Relaxed structures: Mg2InVO6

In Mg2InVO6, every In atom was replaced by Al, Sc or Y. Each began in the structure of Mg2InVO6, and the atoms and the lattice relaxed within its symmetry.

Mg2InVO6 (Cc), relaxed in PBE (VASP):
{"group": "Cc", "cell": {"a": 11.109, "b": 8.044, "c": 5.913, "beta": 110.93}, "sites": [["In", "4a", 0.2702, 0.1149, 0.7044], ["Mg", "4a", 0.0001, 0.079, 0.2573], ["Mg", "4a", 0.0044, 0.3125, 0.7645], ["O", "4a", 0.0722, 0.1163, 0.6283], ["O", "4a", 0.1533, 0.2373, 0.2607], ["O", "4a", 0.1616, 0.4417, 0.9511], ["O", "4a", 0.3145, 0.3675, 0.6985], ["O", "4a", 0.376, 0.0331, 0.0529], ["O", "4a", 0.404, 0.3525, 0.3732], ["V", "4a", 0.2436, 0.4152, 0.309]]}

Mg2YVO6 (Cc), held on the lattice of Mg2InVO6, relaxed in PBE (VASP):
{"group": "Cc", "cell": {"a": 11.109, "b": 8.044, "c": 5.913, "beta": 110.93}, "sites": [["Mg", "4a", 0.0005, 0.079, 0.2577], ["Mg", "4a", 0.0044, 0.3087, 0.7604], ["O", "4a", 0.0687, 0.1118, 0.6284], ["O", "4a", 0.1548, 0.2363, 0.2741], ["O", "4a", 0.1608, 0.4356, 0.9524], ["O", "4a", 0.3137, 0.3853, 0.7018], ["O", "4a", 0.3772, 0.0484, 0.0385], ["O", "4a", 0.4021, 0.3367, 0.3923], ["V", "4a", 0.245, 0.418, 0.3142], ["Y", "4a", 0.2727, 0.1211, 0.6804]]}
